Computed properties of Ti2Mo2SSe7 (P3m1)

The starting structure is that of MoSe2 (P6_3/mmc), with 1/2 of the Mo replaced by Ti and 1/8 of the Se replaced by S in one ordered arrangement.

Method
VASP relaxed the cell in r2SCAN+D3(BJ), with PBE PAW potentials (S, Ti_sv, Se, Mo_sv), a 500 eV cutoff, Gaussian smearing of 0.1 eV. A copy was also relaxed with rev-vdW-DF2 (VASP).

Computing times, on virtual CPUs of a shared Intel Xeon server
Method | k-points | One run
r2SCAN+D3(BJ) (VASP) | 12×12×2 | not given
r2SCAN+D3(BJ) (GPAW) | 12×12×2 | 4.3 min on 8 CPUs
rev-vdW-DF2 (VASP) | 12×12×2 | not given
SCAN (VASP) | 12×12×2 | not given
HSE12 (VASP) | 7×7×1 | not given
HSE06+D3(BJ) (VASP) | 7×7×1 | not given
One run is the wall time to compute the 12-atom cell from scratch, at fixed geometry with those k-points, plus any analysis of its bands, orbitals and charges, which differs between methods.

The formation energy's elemental references include the S8 molecule. The density of states is a broadened average over interpolated bands, and can be 20% or more from the value at the Fermi level itself.

Structure
{"space_group": "P3m1 (No. 156)", "abc_angstrom": [3.367, 3.367, 25.512], "angles": [90, 90, 120], "sites": [["S", "1b", 0.3333, 0.6667, 0.6875], ["Ti", "1b", 0.3333, 0.6667, 0.3764], ["Ti", "1b", 0.3333, 0.6667, 0.8722], ["Se", "1a", 0, 0, 0.4403], ["Se", "1b", 0.3333, 0.6667, 0.188], ["Se", "1a", 0, 0, 0.3127], ["Se", "1b", 0.3333, 0.6667, 0.0598], ["Se", "1a", 0, 0, 0.9361], ["Se", "1a", 0, 0, 0.8085], ["Se", "1b", 0.3333, 0.6667, 0.5649], ["Mo", "1a", 0, 0, 0.1239], ["Mo", "1a", 0, 0, 0.6297]]}

Properties
Property | Method and value
Formation energy (eV/atom) | r2SCAN+D3(BJ) gives −0.969, rev-vdW-DF2 gives −0.873
Volume per atom (Å³) | r2SCAN+D3(BJ) gives 20.87, rev-vdW-DF2 gives 20.80
Density of states within 0.4 eV of E_F (states/eV per atom) | r2SCAN+D3(BJ) gives 0.26, rev-vdW-DF2 gives 0.31

It has no band gap in r2SCAN+D3(BJ), and the states at the Fermi level are mainly Ti d. The tight-binding model GFN1-xTB disagrees on the density of states within 0.4 eV of E_F, giving 0.62 states/eV per atom.